Relaxed structures: AlGaTe2

The amount of Pb in a sheet of AlGaTe2 was varied, by putting it in place of one Ga atom in cells of 32 and 20 atoms. In each cell the atoms and the in-plane lattice relaxed.

Pb substituting for Ga in a sheet of AlGaTe2, 12.5% Pb, relaxed in r2SCAN (VASP):
32
Lattice="8.2899 -10.0933 0 8.2902 10.0931 0 0 0 16.5573" pbc="T T F"
Te 6.191 -2.198 6.438
Te 14.534 -2.198 6.438
Te 10.363 -2.102 6.355
Te 8.241 -7 6.456
Te 4.194 3.093 6.456
Te 8.269 3.076 6.506
Te 12.457 3.076 6.506
Te 2.072 -2.321 6.773
Al 8.282 -1.292 7.801
Al 12.443 -1.292 7.801
Al 10.363 -6.261 7.899
Al 6.217 -6.249 8.034
Al 4.219 -1.265 7.962
Al 10.363 3.631 8.045
Al 6.218 3.844 8.034
Al 8.216 8.828 7.962
Ga 8.285 -8.927 8.434
Ga 8.23 1.094 8.449
Ga 12.495 1.094 8.449
Ga 4.15 1.166 8.434
Ga 10.363 -3.872 8.516
Ga 6.278 -3.851 8.687
Ga 6.157 6.243 8.687
Pb 10.363 6.17 9.362
Te 2.073 2.106 9.924
Te 8.39 -2.811 9.984
Te 12.335 -2.812 9.984
Te 10.363 1.829 9.993
Te 6.215 2.054 9.991
Te 14.51 2.054 9.991
Te 4.612 -2.503 10.284
Te 7.824 7.59 10.284

Pb substituting for Ga in a sheet of AlGaTe2, 12.5% Pb, relaxed in PBEsol (GPAW):
32
Lattice="8.1981 -9.9177 0 8.1984 9.9175 0 0 0 16.5573" pbc="T T F"
Te 10.248 -2.351 6.308
Te 6.118 -2.436 6.402
Te 14.377 -2.436 6.402
Te 8.157 -6.676 6.516
Te 4.141 3.241 6.516
Te 8.182 3.283 6.57
Te 12.314 3.283 6.57
Te 10.248 7.322 6.808
Al 8.189 -1.323 7.627
Al 12.306 -1.323 7.627
Al 4.169 -1.331 7.819
Al 8.128 8.586 7.819
Al 10.248 -6.131 8.088
Ga 8.198 -8.803 8.239
Al 6.161 -6.124 8.202
Ga 4.099 1.115 8.239
Ga 8.148 1.086 8.211
Ga 12.348 1.086 8.211
Al 10.248 3.663 8.212
Al 6.137 3.794 8.202
Ga 10.248 -3.738 8.736
Ga 6.23 -3.73 8.879
Ga 6.067 6.188 8.878
Pb 10.248 6.158 9.591
Te 10.248 1.589 9.873
Te 2.05 1.83 9.88
Te 6.148 1.779 9.912
Te 14.347 1.779 9.912
Te 8.286 -2.471 10.034
Te 12.21 -2.471 10.034
Te 4.555 -2.221 10.3
Te 7.743 7.696 10.3

Pb substituting for Ga in a sheet of AlGaTe2, 20% Pb, spin-polarized, relaxed in r2SCAN (VASP):
20
Lattice="-0.0001 -10.1063 0 10.4564 5.053 0 0 0 16.5573" pbc="T T F"
Te 4.197 -6.989 6.405
Te 10.442 -1.936 6.405
Te 6.366 -2.114 6.459
Te 8.273 2.94 6.459
Te 2.091 -2.391 6.732
Al 2.091 -6.452 7.918
Al 4.261 -1.303 7.878
Al 10.377 3.75 7.878
Al 6.252 -6.263 7.969
Al 8.387 -1.21 7.969
Ga 0.006 -8.986 8.331
Ga 4.177 1.121 8.331
Ga 6.384 -3.859 8.631
Ga 8.255 1.194 8.631
Pb 2.091 -3.955 9.359
Te 2.091 -8.222 9.888
Te 8.555 -2.959 9.961
Te 6.084 2.094 9.961
Te 4.683 -2.496 10.204
Te 9.955 2.557 10.204

Pb substituting for Ga in a sheet of AlGaTe2, 20% Pb, spin-polarized, relaxed in PBEsol (GPAW):
20
Lattice="-0.0003 -10.0536 0 10.3461 5.0269 0 0 0 16.5573" pbc="T T F"
Te 0.014 -6.914 6.415
Te 4.124 -6.914 6.415
Te 6.324 -2.137 6.439
Te 8.16 2.89 6.439
Te 2.069 -2.474 6.74
Al 4.223 -1.312 7.845
Al 10.262 3.715 7.845
Al 2.069 -6.355 7.998
Al 6.179 -6.248 7.988
Al 8.305 -1.222 7.988
Ga 0.025 -8.93 8.286
Ga 4.113 1.124 8.286
Ga 6.321 -3.837 8.621
Ga 8.163 1.19 8.621
Pb 2.069 -3.862 9.418
Te 2.069 -8.212 9.895
Te 8.486 -2.975 9.968
Te 5.998 2.052 9.968
Te 4.666 -2.436 10.2
Te 9.819 2.591 10.2
